Relaxed structures: KAuCl4

In KAuCl4, one Au atom in 4 (site 2 of 2) was replaced by Zn or Pt. All runs used one cell of 24 atoms, in which the atoms and the lattice relaxed.

Zn substituting for Au (site 2 of 2) in KAuCl4 (P21/c), 1 in 4, spin-polarized, relaxed in PBE (VASP):
24
Lattice="-0.043 -6.6329 -0.064 -8.941 -0.0596 -0.0804 1.2954 -0.1101 -12.343" pbc="T T T"
Au -7.549 -1.827 -12.392
Au -3.078 -1.797 -12.352
Cl 0.272 -3.701 -11.724
Cl -1.768 -6.748 -11.582
Cl -3.268 -2.72 -10.239
Cl -6.956 -1.477 -10.18
K -5.933 -4.791 -10.134
Cl 0.118 -4.686 -8.385
K -0.867 -1.379 -8.429
Cl -3.689 -6.155 -8.244
Cl -5.509 -3.732 -6.93
Cl -7.183 -0.434 -6.754
Zn -8.218 -5.088 -6.252
Au -3.748 -5.058 -6.212
Cl -0.269 -3.05 -5.606
Cl -1.987 -6.385 -5.494
Cl -3.806 -3.961 -4.18
Cl -7.614 -5.43 -4.04
K -6.586 -2.105 -3.931
K -1.563 -5.326 -2.29
Cl -0.496 -2.007 -2.18
Cl -4.185 -0.764 -2.121
Cl -5.728 -3.368 -0.842
Cl -7.767 -6.416 -0.7

Pt substituting for Au (site 2 of 2) in KAuCl4 (P21/c), 1 in 4, spin-polarized, relaxed in PBE (VASP):
24
Lattice="0.0371 -6.5608 0.0091 -9.1259 0.0504 -0.0521 1.3633 0.0078 -12.4336" pbc="T T T"
Au -7.644 -1.583 -12.436
Au -3.081 -1.608 -12.41
Cl 0.311 -3.56 -11.868
Cl -1.668 -0.002 -11.528
Cl -3.361 -2.555 -10.319
Cl -7.183 -1.265 -10.187
K -6.05 -4.489 -10.08
K -1.068 -1.244 -8.487
Cl 0.139 -4.642 -8.347
Cl -3.797 -5.977 -8.229
Cl -5.028 -3.174 -7.052
Cl -7.391 -0.29 -6.747
Pt -8.307 -4.867 -6.215
Au -3.744 -4.892 -6.188
Cl -0.134 -2.933 -5.639
Cl -2.497 -0.05 -5.334
Cl -3.691 -3.808 -4.148
Cl -7.627 -5.142 -4.03
K -6.458 -1.98 -3.899
K -1.438 -5.295 -2.297
Cl -0.342 -1.959 -2.199
Cl -4.164 -0.669 -2.067
Cl -5.857 -3.221 -0.857
Cl -7.799 -6.225 -0.508
